Relaxed structures: KLaSi4

Biaxial strain was applied to KLaSi4 in the (100) plane. Positive strain is tensile. Indices refer to the conventional cell of the ordered crystal (Pmmm). On the hexagonal axes of the simpler crystal in which K and La aren't told apart, (100) is of the type {11-20}. The atoms and the rest of the lattice relaxed, so that the only stress is the imposed one.

KLaSi4 (Pmmm), unstable to distortion according to a learned potential, relaxed in PBE (VASP):
{"group": "Pmmm", "cell": {"a": 3.975, "b": 4.677, "c": 7.407}, "sites": [["K", "1d", 0.5, 0, 0.5], ["La", "1a", 0, 0, 0], ["Si", "2r", 0, 0.5, 0.3286], ["Si", "2t", 0.5, 0.5, 0.158]]}

KLaSi4 (Pmmm), +1% biaxial strain in the (100) plane, relaxed in PBE (VASP):
{"group": "Pmmm", "cell": {"a": 3.954, "b": 4.724, "c": 7.481}, "sites": [["K", "1d", 0.5, 0, 0.5], ["La", "1a", 0, 0, 0], ["Si", "2r", 0, 0.5, 0.3277], ["Si", "2t", 0.5, 0.5, 0.1569]]}

KLaSi4 (Pmmm), +2% biaxial strain in the (100) plane, relaxed in PBE (VASP):
{"group": "Pmmm", "cell": {"a": 3.938, "b": 4.771, "c": 7.555}, "sites": [["K", "1d", 0.5, 0, 0.5], ["La", "1a", 0, 0, 0], ["Si", "2r", 0, 0.5, 0.3258], ["Si", "2t", 0.5, 0.5, 0.1556]]}

KLaSi4 (Pmmm), +3% biaxial strain in the (100) plane, relaxed in PBE (VASP):
{"group": "Pmmm", "cell": {"a": 3.925, "b": 4.818, "c": 7.629}, "sites": [["K", "1d", 0.5, 0, 0.5], ["La", "1a", 0, 0, 0], ["Si", "2r", 0, 0.5, 0.3229], ["Si", "2t", 0.5, 0.5, 0.1538]]}

KLaSi4 (Pmmm), +3% biaxial strain in the (100) plane, other dimensions held, relaxed in PBE (VASP):
{"group": "Pmmm", "cell": {"a": 3.973, "b": 4.818, "c": 7.629}, "sites": [["K", "1d", 0.5, 0, 0.5], ["La", "1a", 0, 0, 0], ["Si", "2r", 0, 0.5, 0.3206], ["Si", "2t", 0.5, 0.5, 0.1534]]}
